Relaxed structures: TiGe2

Films of TiGe2 with (001) faces were cut to different thicknesses. Each has the bulk's composition, and bare surfaces. The in-plane lattice was held at the bulk's, and all atoms relaxed.

The (001) surface of TiGe2 (Fddd), 4.4 Å film, relaxed in PBE (GPAW):
6
Lattice="5.0138 0.0004 0 -2.4543 4.372 0 0 0 15.2077" pbc="T T F"
Ge 2.346 1.352 6.411
Ge 0.213 3.021 6.411
Ti 0 0 6.8
Ti -1.227 2.186 8.407
Ge 1.44 0.835 8.797
Ge 1.119 3.538 8.797

The (001) surface of TiGe2 (Fddd), 6.6 Å film, relaxed in PBE (GPAW):
9
Lattice="5.0138 0.0004 0 -2.4543 4.372 0 0 0 17.4154" pbc="T T F"
Ge 2.475 1.453 6.411
Ge 0.085 2.92 6.411
Ti 0 0 6.574
Ge 1.26 0.73 8.708
Ti -1.227 2.186 8.708
Ge 1.299 3.642 8.708
Ti 1.28 2.186 10.841
Ge 3.789 0.683 11.005
Ge -1.23 3.689 11.005

The (001) surface of TiGe2 (Fddd), 8.8 Å film, relaxed in PBE (GPAW):
12
Lattice="5.0138 0.0004 0 -2.4543 4.372 0 0 0 19.6231" pbc="T T F"
Ge 2.449 1.443 6.414
Ge 0.11 2.929 6.414
Ti 0 0 6.595
Ge 1.295 0.766 8.694
Ti -1.227 2.186 8.652
Ge 1.264 3.607 8.694
Ge 3.802 0.766 10.929
Ge -1.242 3.607 10.929
Ti 1.28 2.186 10.971
Ti 2.507 0 13.028
Ge -0.057 1.443 13.209
Ge 2.617 2.929 13.209
